Relaxed structures: GePbCSn

Films of GePbCSn with (11-20) faces were cut to different thicknesses. Each has the bulk's composition, and bare surfaces. Indices refer to the conventional cell of the ordered crystal (R3m). The in-plane lattice was held at the bulk's, and all atoms relaxed.

GePbCSn (R3m), relaxed in PBEsol (GPAW):
{"group": "R3m", "cell": {"a": 4.006, "c": 20.17}, "sites": [["C", "3a", 0, 0, 0.122], ["Ge", "3a", 0, 0, 0.6247], ["Pb", "3a", 0, 0, 0.489], ["Sn", "3a", 0, 0, 0.0142]]}

The (11-20) surface of GePbCSn (R3m), 4.1 Å film, relaxed in PBEsol (GPAW):
8
Lattice="7.1103 0.0038 0 -2.2603 6.5597 0 0 0 15.0287" pbc="T T F"
Ge -0.964 5.549 5.889
C 3.87 2.395 6.87
Pb 3.413 0.252 7.2
Sn 5.724 3.292 7.266
Sn 6.854 0.013 7.762
Pb 2.283 3.531 7.829
C 2.74 5.675 8.159
Ge 0.166 2.27 9.14

The (11-20) surface of GePbCSn (R3m), 8.1 Å film, relaxed in PBEsol (GPAW):
16
Lattice="7.1103 0.0038 0 -2.2603 6.5597 0 0 0 19.086" pbc="T T F"
Ge -1.266 5.906 5.865
Sn 5.65 3.403 6.793
C 3.823 2.373 6.921
Pb 3.497 0.156 6.984
Sn 4.717 6.312 8.33
C 2.629 5.696 8.503
Ge 0.117 2.346 8.584
Pb 2.659 3.344 8.596
Pb 3.79 0.064 10.49
Ge -1.014 5.626 10.502
C 3.759 2.416 10.583
Sn 5.847 3.032 10.756
Pb 2.366 3.436 12.102
C 2.693 5.653 12.165
Sn 6.78 0.123 12.293
Ge -0.136 2.626 13.221
